Relaxed structures: GeSi7

In GeSi7, every Ge atom was replaced by C or Sn. Each began in the structure of GeSi7, and the atoms and the lattice relaxed within its symmetry.

GeSi7 (P-4m2), relaxed in LDA (ABINIT):
{"group": "P-4m2", "cell": {"a": 3.832, "c": 10.834}, "sites": [["Ge", "1d", 0, 0, 0.5], ["Si", "1a", 0, 0, 0], ["Si", "2f", 0.5, 0.5, 0.2481], ["Si", "2g", 0, 0.5, 0.124], ["Si", "2g", 0, 0.5, 0.6284]]}

SnSi7 (P-4m2), relaxed in LDA (ABINIT):
{"group": "P-4m2", "cell": {"a": 3.902, "c": 11.094}, "sites": [["Si", "1a", 0, 0, 0], ["Si", "2f", 0.5, 0.5, 0.2388], ["Si", "2g", 0, 0.5, 0.1193], ["Si", "2g", 0, 0.5, 0.6437], ["Sn", "1d", 0, 0, 0.5]]}

SnSi7 (P-4m2), held on the lattice of GeSi7, relaxed in LDA (ABINIT):
{"group": "P-4m2", "cell": {"a": 3.833, "c": 10.825}, "sites": [["Si", "1a", 0, 0, 0], ["Si", "2f", 0.5, 0.5, 0.2384], ["Si", "2g", 0, 0.5, 0.1192], ["Si", "2g", 0, 0.5, 0.6443], ["Sn", "1d", 0, 0, 0.5]]}
